Relaxed structures: AuSn

The amount of Pd in AuSn was varied, by putting it in place of one Au atom in cells of 32, 16 and 8 atoms. In each cell the atoms and the lattice relaxed.

Pd substituting for Au in AuSn (P63/mmc), 6.25% Pd, relaxed in LDA (VASP):
{"group": "P-3m1", "cell": {"a": 8.55, "c": 11.003}, "sites": [["Au", "1b", 0, 0, 0.5], ["Au", "2c", 0, 0, 0.2497], ["Au", "3e", 0, 0.5, 0], ["Au", "3f", 0, 0.5, 0.5], ["Au", "6i", 0.0041, 0.502, 0.7511], ["Pd", "1a", 0, 0, 0], ["Sn", "2d", "1/3", "2/3", 0.1265], ["Sn", "2d", "1/3", "2/3", 0.6251], ["Sn", "6i", 0.1627, 0.3254, 0.8794], ["Sn", "6i", 0.167, 0.334, 0.3744]]}

Pd substituting for Au in AuSn (P63/mmc), 12.5% Pd, relaxed in LDA (VASP):
{"group": "C2/m", "cell": {"a": 11.045, "b": 8.528, "c": 9.197, "beta": 126.9}, "sites": [["Au", "2a", 0, 0, 0], ["Au", "4f", 0.25, 0.25, 0.5], ["Au", "4h", 0, 0.2565, 0.5], ["Au", "4i", 0.2491, 0.5, 0.9968], ["Pd", "2b", 0, 0.5, 0], ["Sn", "4i", 0.0403, 0, 0.3348], ["Sn", "4i", 0.0423, 0.5, 0.3257], ["Sn", "8j", 0.2025, 0.2563, 0.1624]]}

Pd substituting for Au in AuSn (P63/mmc), 25% Pd, relaxed in LDA (VASP):
8
Lattice="4.2029 0 0 -2.1014 3.6398 0 0 0 11.0779" pbc="T T T"
Au 0 0 0.047
Sn 0 2.427 1.509
Pd 0 0 2.769
Sn 2.101 1.213 4.03
Au 0 0 5.492
Sn 0 2.427 6.898
Au 0 0 8.308
Sn 2.101 1.213 9.719
